HgHF (F-43m)

HgHF was built from CdHF (F-43m; itself made from CdF2 by substitution) by replacing Cd by Hg.

How was it computed?
Structure relaxed by PBE in the program ABINIT. Also run on that structure: G0W0@PBE (VASP). Relaxed separately: the machine-learned potential PET-MAD-S 1.6.

Computing times, on virtual CPUs of a shared server
Method | k-points | One run
PBE (ABINIT) | 9×9×9 | not given
r2SCAN (GPAW) | 9×9×9 | 2 min on 2 CPUs
HSE06@PBE (GPAW) | 5×5×5 | 61 s on 2 CPUs
G0W0@PBE (VASP) | 4×4×4 | not given
PET-MAD-S 1.6 | n/a | under 1 s on 1 CPU
One run is the wall time to compute the 3-atom cell from scratch, at fixed geometry with those k-points, plus any analysis of its bands, orbitals and charges, which differs between methods.

A machine-learned potential finds that this structure, once disturbed, distorts and gains at least 424 meV per atom. The G0W0@PBE gap is rough, as its k-mesh is coarse. Spin-orbit coupling is left out of the properties listed below, though the crystal holds Hg.

Where are the atoms?
The crystal is cubic (F-43m). Its primitive cell in JSON:
{"lattice_angstrom": [[0.0, 2.755, 2.755], [2.755, 0.0, 2.755], [2.755, 2.755, 0.0]], "species": ["H", "F", "Hg"], "fractional": [[0.25, 0.25, 0.25], [0.75, 0.75, 0.75], [0.0, 0.0, 0.0]]}

Hg has 4 F at 2.39 and 4 H at 2.39 Å.

What does the calculation predict?
Band gap (eV): PBE gives 0.77, G0W0@PBE gives 1.20
Formation energy (eV/atom): PBE gives −0.268, PET-MAD-S 1.6 gives −0.256
Volume per atom (Å³): PBE gives 13.94, PET-MAD-S 1.6 gives 13.40
Highest TO phonon at Γ (cm⁻¹): PET-MAD-S 1.6 gives 234

In PBE the gap is indirect; the conduction edge is mainly Hg s and Hg p. The hybrid HSE06@PBE in the program GPAW disagrees on the band gap, giving 1.71 eV.

What is known of its stability?
At 0 K, PBE in the program Quantum ESPRESSO finds it unstable, with imaginary vibration at the zone centre (down to 370i cm⁻¹).